Relaxed structures: Ni

Films of Ni with (10-10) faces were cut to different thicknesses. Each has the bulk's composition, and bare surfaces. The in-plane lattice was held at the bulk's, and all atoms relaxed.

The (10-10) surface of Ni (P63/mmc), 6.5 Å film, spin-polarized, relaxed in PBE (VASP):
6
Lattice="2.482 0 0 0 4.087 0 0 0 18.0217" pbc="T T F"
Ni 1.241 3.065 6.634
Ni 0 1.022 7.173
Ni 0 3.065 8.697
Ni 1.241 1.022 9.325
Ni 1.241 3.065 10.849
Ni 0 1.022 11.388

The (10-10) surface of Ni (P63/mmc), 8.6 Å film, spin-polarized, relaxed in PBE (VASP):
8
Lattice="2.482 0 0 0 4.087 0 0 0 20.1738" pbc="T T F"
Ni 1.241 3.065 6.62
Ni 0 1.022 7.177
Ni 0 3.065 8.688
Ni 1.241 1.022 9.355
Ni 1.241 3.065 10.819
Ni 0 1.022 11.486
Ni 0 3.065 12.997
Ni 1.241 1.022 13.554

The (10-10) surface of Ni (P63/mmc), 10.8 Å film, spin-polarized, relaxed in PBE (VASP):
10
Lattice="2.482 0 0 0 4.087 0 0 0 22.326" pbc="T T F"
Ni 1.241 3.065 6.614
Ni 0 1.022 7.18
Ni 0 3.065 8.682
Ni 1.241 1.022 9.359
Ni 1.241 3.065 10.814
Ni 0 1.022 11.512
Ni 0 3.065 12.967
Ni 1.241 1.022 13.644
Ni 1.241 3.065 15.146
Ni 0 1.022 15.712

The (10-10) surface of Ni (P63/mmc), 12.9 Å film, spin-polarized, relaxed in PBE (VASP):
12
Lattice="2.482 0 0 0 4.087 0 0 0 24.4782" pbc="T T F"
Ni 1.241 3.065 6.61
Ni 0 1.022 7.179
Ni 0 3.065 8.679
Ni 1.241 1.022 9.359
Ni 1.241 3.065 10.812
Ni 0 1.022 11.513
Ni 0 3.065 12.965
Ni 1.241 1.022 13.666
Ni 1.241 3.065 15.119
Ni 0 1.022 15.799
Ni 0 3.065 17.299
Ni 1.241 1.022 17.868
